Crystal record: Nb2ReWSe8 (Cm)

Nb2ReWSe8 was derived from NbMoSe4 (Pm; itself made from MoSe2 by substitution) by replacing Mo by Re, then replacing 50% of the Re by W in an ordered pattern.

Method
Our DFT code relaxed the cell in r2SCAN+D3(BJ), with our DFT code's soft PAW datasets, plane waves to 500 eV, Gaussian smearing of 0.1 eV. That geometry also served for the hybrid HSE06+D3(BJ) (VASP) and LDA (Quantum ESPRESSO). A copy was also relaxed with rVV10 (our DFT code).

Computing times, on virtual CPUs of a shared AMD EPYC server
Method | k-points | One run
r2SCAN+D3(BJ) (our DFT code) | 5×5×5 | 2.8 min on 1 CPU
r2SCAN+D3(BJ) (VASP) | 5×5×5 | not given
rVV10 (our DFT code) | 5×5×5 | 1.7 min on 1 CPU
LDA (Quantum ESPRESSO) | 5×5×5 | not given
r2SCAN-L (VASP) | 5×5×5 | not given
r2SCAN+rVV10 (VASP) | 5×5×5 | not given
HSE06+D3(BJ) (VASP) | 6×6×6 | not given
One run is the wall time to compute the 12-atom cell from scratch, at fixed geometry with those k-points, plus any analysis of its bands, orbitals and charges, which differs between methods. HSE06+D3(BJ) (VASP) takes its exact exchange from every second k-point along each axis.

HSE06+D3(BJ) tends to make a metal's bands too wide and its moments too large, so a GGA is often nearer to measurement. The density of states is a broadened average over interpolated bands, and can be 20% or more from the value at the Fermi level itself. A review of the runs doubts the density of states, as the average over energy may be far from the value at the Fermi level itself, and can even change the other way.

Structure
Monoclinic, Cm (No. 8), with a = 11.665 Å, b = 6.723 Å, c = 7.471 Å, β = 121.3°
Se 2a (0.9189, 0, 0.264), 2a (0.4167, 0, 0.261), 2a (0.2434, 0, 0.740), 2a (0.7431, 0, 0.735), 4b (0.1711, 0.249, 0.256), 4b (0.0015, 0.249, 0.745)
Nb 4b (0.4150, 0.252, 0.001)
W 2a (0.6694, 0, 0.000)
Re 2a (0.1678, 0, 0.000)

Properties
Formation energy (eV/atom): r2SCAN+D3(BJ) gives −0.789, rVV10 gives −0.616
Volume per atom (Å³): r2SCAN+D3(BJ) gives 20.87, rVV10 gives 21.74
Bulk modulus (GPa): rVV10 gives 50
Density of states within 0.4 eV of E_F (states/eV per atom): r2SCAN+D3(BJ) gives 0.33, HSE06+D3(BJ) gives 0.23, rVV10 gives 0.39, LDA gives 0.38
Shear modulus (GPa): rVV10 gives 30

It has no band gap in r2SCAN+D3(BJ), and the states at the Fermi level are mainly Nb d, Se p and W d. It has none in HSE06+D3(BJ) either.

Stability
At 0 K, rVV10 finds no imaginary vibration at the zone centre. Its r2SCAN+D3(BJ) energy of mixing from NbReSe4 and NbWSe4 in the Pm structure is −4 meV/atom.